Relaxed structures: SiGe

In SiGe, every Si atom was replaced by Ti, Nb, Hf or Pb. Each began in the structure of SiGe, and the atoms and the lattice relaxed within its symmetry.

TiGe (F-43m), unstable to distortion according to a learned potential, relaxed in MS2 (GPAW):
{"group": "F-43m", "cell": {"a": 5.793}, "sites": [["Ge", "4d", 0.25, 0.25, 0.75], ["Ti", "4b", 0, 0, 0.5]]}

TiGe (F-43m), unstable to distortion according to a learned potential, relaxed in rev-vdW-DF2 (CP2K):
{"group": "F-43m", "cell": {"a": 5.841}, "sites": [["Ge", "4d", 0.25, 0.25, 0.75], ["Ti", "4b", 0, 0, 0.5]]}

NbGe (F-43m), unstable to distortion according to a learned potential, relaxed in r2SCAN (VASP):
{"group": "F-43m", "cell": {"a": 5.826}, "sites": [["Ge", "4d", 0.25, 0.25, 0.75], ["Nb", "4b", 0, 0, 0.5]]}

NbGe (F-43m), unstable to distortion according to a learned potential, relaxed in PBEsol (Quantum ESPRESSO):
{"group": "F-43m", "cell": {"a": 5.776}, "sites": [["Ge", "4d", 0.25, 0.25, 0.75], ["Nb", "4b", 0, 0, 0.5]]}

NbGe (F-43m), unstable to distortion according to a learned potential, relaxed in MS2 (GPAW):
{"group": "F-43m", "cell": {"a": 5.794}, "sites": [["Ge", "4d", 0.25, 0.25, 0.75], ["Nb", "4b", 0, 0, 0.5]]}

NbGe (F-43m), unstable to distortion according to a learned potential, relaxed in rev-vdW-DF2 (CP2K):
{"group": "F-43m", "cell": {"a": 5.865}, "sites": [["Ge", "4d", 0.25, 0.25, 0.75], ["Nb", "4b", 0, 0, 0.5]]}

HfGe (F-43m), unstable to distortion according to a learned potential, relaxed in r2SCAN (VASP):
{"group": "F-43m", "cell": {"a": 6.058}, "sites": [["Ge", "4d", 0.25, 0.25, 0.75], ["Hf", "4b", 0, 0, 0.5]]}

HfGe (F-43m), unstable to distortion according to a learned potential, relaxed in PBEsol (Quantum ESPRESSO):
{"group": "F-43m", "cell": {"a": 6.016}, "sites": [["Ge", "4d", 0.25, 0.25, 0.75], ["Hf", "4b", 0, 0, 0.5]]}

HfGe (F-43m), unstable to distortion according to a learned potential, relaxed in MS2 (GPAW):
{"group": "F-43m", "cell": {"a": 6.032}, "sites": [["Ge", "4d", 0.25, 0.25, 0.75], ["Hf", "4b", 0, 0, 0.5]]}

HfGe (F-43m), unstable to distortion according to a learned potential, relaxed in rev-vdW-DF2 (CP2K):
{"group": "F-43m", "cell": {"a": 6.086}, "sites": [["Ge", "4d", 0.25, 0.25, 0.75], ["Hf", "4b", 0, 0, 0.5]]}

PbGe (F-43m), relaxed in optB86b-vdW (VASP):
{"group": "F-43m", "cell": {"a": 6.413}, "sites": [["Ge", "4d", 0.25, 0.25, 0.75], ["Pb", "4b", 0, 0, 0.5]]}

PbGe (F-43m), relaxed in MS2 (GPAW):
{"group": "F-43m", "cell": {"a": 6.293}, "sites": [["Ge", "4d", 0.25, 0.25, 0.75], ["Pb", "4b", 0, 0, 0.5]]}
